Relaxed structures: Ta2FeIr2NiZn2

One point defect at a time was put into Ta2FeIr2NiZn2: Ni vacancy; Zn-on-Ta antisite. The perfect cell has 32 atoms. Its lattice was held, and the atoms relaxed.

A neutral Ni vacancy in Ta2FeIr2NiZn2 (P-4m2), 32-atom cell, relaxed in PBEsol:
{"group": "I-4m2", "cell": {"a": 8.002, "c": 13.719}, "sites": [["Fe", "8g", 0.249, 0.249, 0.5], ["Ir", "2a", 0, 0, 0], ["Ir", "2b", 0, 0, 0.5], ["Ir", "4f", 0, 0.5, 0.0051], ["Ir", "8h", 0.2451, 0.2549, 0.75], ["Ni", "2d", 0, 0.5, 0.75], ["Ni", "4e", 0, 0, 0.2477], ["Ta", "8i", 0, 0.2506, 0.374], ["Ta", "8i", 0, 0.2517, 0.8813], ["Zn", "8i", 0, 0.2504, 0.1284], ["Zn", "8i", 0, 0.2507, 0.6223]]}

A neutral Zn-on-Ta antisite in Ta2FeIr2NiZn2 (P-4m2), 32-atom cell, spin-polarized, relaxed in PBEsol:
32
Lattice="0 8.0021 0 -8.0021 0 0 4.001 4.001 6.8594" pbc="T T T"
Fe 0 0.049 0.01
Fe -4.001 4.031 0.004
Fe 0 3.952 0.01
Ir -6.006 6.002 0.007
Ir -1.996 6.002 0.007
Fe -4.001 7.972 0.004
Ta -4.001 2.001 1.601
Zn -6.027 3.982 1.719
Zn -1.975 3.982 1.719
Ta -4.001 6.002 1.668
Ta 0 6.002 1.677
Zn -6.027 8.021 1.719
Zn -1.975 8.021 1.719
Zn 0 2.001 1.768
Ni -6.015 2.001 3.4
Ni -1.987 2.001 3.4
Ir -4.001 3.984 3.402
Ni -5.995 6.002 3.419
Ni -2.007 6.002 3.419
Ir -4.001 8.019 3.402
Ir 0 4.013 3.46
Ir 0 7.991 3.46
Zn -4.001 6.002 5.093
Zn -4.001 10.003 5.143
Zn 0 10.003 5.135
Ta -2.006 3.998 5.188
Ta 2.006 3.998 5.188
Zn 0 6.002 5.199
Ta -2.006 8.005 5.188
Ta 2.006 8.005 5.188
Ir -2.063 6.002 6.858
Ir 2.063 6.002 6.858
